Relaxed structures: Ca2Au4Zn3Ga

A uniaxial stress strained Ca2Au4Zn3Ga along [110]. Positive strain is tensile. The atoms and the rest of the lattice relaxed, so that the only stress is the imposed one.

Ca2Au4Zn3Ga (P-4m2), relaxed in PBEsol (VASP):
{"group": "P-4m2", "cell": {"a": 4.177, "c": 11.207}, "sites": [["Au", "1a", 0, 0, 0], ["Au", "1b", 0.5, 0.5, 0], ["Au", "2g", 0, 0.5, 0.6404], ["Ca", "2g", 0, 0.5, 0.2499], ["Ga", "1d", 0, 0, 0.5], ["Zn", "1c", 0.5, 0.5, 0.5], ["Zn", "2g", 0, 0.5, 0.8636]]}

Ca2Au4Zn3Ga (P-4m2), -1.5% uniaxial strain along [110], relaxed in r2SCAN (VASP):
{"group": "C222", "cell": {"a": 5.903, "b": 6.025, "c": 11.211}, "sites": [["Au", "2a", 0, 0, 0], ["Au", "2b", 0, 0.5, 0], ["Au", "4k", 0.25, 0.25, 0.64], ["Ca", "4k", 0.25, 0.25, 0.2503], ["Ga", "2d", 0, 0, 0.5], ["Zn", "2c", 0, 0.5, 0.5], ["Zn", "4k", 0.25, 0.25, 0.8645]]}

Ca2Au4Zn3Ga (P-4m2), -1.5% uniaxial strain along [110], relaxed in PBEsol (VASP):
{"group": "C222", "cell": {"a": 5.818, "b": 5.933, "c": 11.274}, "sites": [["Au", "2a", 0, 0, 0], ["Au", "2b", 0, 0.5, 0], ["Au", "4k", 0.25, 0.25, 0.6408], ["Ca", "4k", 0.25, 0.25, 0.2506], ["Ga", "2d", 0, 0, 0.5], ["Zn", "2c", 0, 0.5, 0.5], ["Zn", "4k", 0.25, 0.25, 0.8629]]}

Ca2Au4Zn3Ga (P-4m2), -3% uniaxial strain along [110], relaxed in r2SCAN (VASP):
{"group": "C222", "cell": {"a": 5.813, "b": 6.053, "c": 11.28}, "sites": [["Au", "2a", 0, 0, 0], ["Au", "2b", 0, 0.5, 0], ["Au", "4k", 0.25, 0.25, 0.6405], ["Ca", "4k", 0.25, 0.25, 0.2511], ["Ga", "2d", 0, 0, 0.5], ["Zn", "2c", 0, 0.5, 0.5], ["Zn", "4k", 0.25, 0.25, 0.864]]}

Ca2Au4Zn3Ga (P-4m2), -3% uniaxial strain along [110], relaxed in PBEsol (VASP):
{"group": "C222", "cell": {"a": 5.729, "b": 5.96, "c": 11.338}, "sites": [["Au", "2a", 0, 0, 0], ["Au", "2b", 0, 0.5, 0], ["Au", "4k", 0.25, 0.25, 0.6412], ["Ca", "4k", 0.25, 0.25, 0.2511], ["Ga", "2d", 0, 0, 0.5], ["Zn", "2c", 0, 0.5, 0.5], ["Zn", "4k", 0.25, 0.25, 0.8624]]}

Ca2Au4Zn3Ga (P-4m2), -4.5% uniaxial strain along [110], relaxed in r2SCAN (VASP):
{"group": "C222", "cell": {"a": 5.723, "b": 6.087, "c": 11.34}, "sites": [["Au", "2a", 0, 0, 0], ["Au", "2b", 0, 0.5, 0], ["Au", "4k", 0.25, 0.25, 0.6408], ["Ca", "4k", 0.25, 0.25, 0.2517], ["Ga", "2d", 0, 0, 0.5], ["Zn", "2c", 0, 0.5, 0.5], ["Zn", "4k", 0.25, 0.25, 0.8637]]}

Ca2Au4Zn3Ga (P-4m2), -4.5% uniaxial strain along [110], relaxed in PBEsol (VASP):
{"group": "C222", "cell": {"a": 5.641, "b": 5.994, "c": 11.388}, "sites": [["Au", "2a", 0, 0, 0], ["Au", "2b", 0, 0.5, 0], ["Au", "4k", 0.25, 0.25, 0.6417], ["Ca", "4k", 0.25, 0.25, 0.2508], ["Ga", "2d", 0, 0, 0.5], ["Zn", "2c", 0, 0.5, 0.5], ["Zn", "4k", 0.25, 0.25, 0.8623]]}

Ca2Au4Zn3Ga (P-4m2), -4.5% uniaxial strain along [110], other dimensions held, relaxed in r2SCAN (VASP):
{"group": "C222", "cell": {"a": 5.723, "b": 5.993, "c": 11.149}, "sites": [["Au", "2a", 0, 0, 0], ["Au", "2b", 0, 0.5, 0], ["Au", "4k", 0.25, 0.25, 0.6404], ["Ca", "4k", 0.25, 0.25, 0.2512], ["Ga", "2d", 0, 0, 0.5], ["Zn", "2c", 0, 0.5, 0.5], ["Zn", "4k", 0.25, 0.25, 0.863]]}

Ca2Au4Zn3Ga (P-4m2), -4.5% uniaxial strain along [110], other dimensions held, relaxed in PBEsol (VASP):
{"group": "C222", "cell": {"a": 5.641, "b": 5.906, "c": 11.208}, "sites": [["Au", "2a", 0, 0, 0], ["Au", "2b", 0, 0.5, 0], ["Au", "4k", 0.25, 0.25, 0.6413], ["Ca", "4k", 0.25, 0.25, 0.2507], ["Ga", "2d", 0, 0, 0.5], ["Zn", "2c", 0, 0.5, 0.5], ["Zn", "4k", 0.25, 0.25, 0.8617]]}
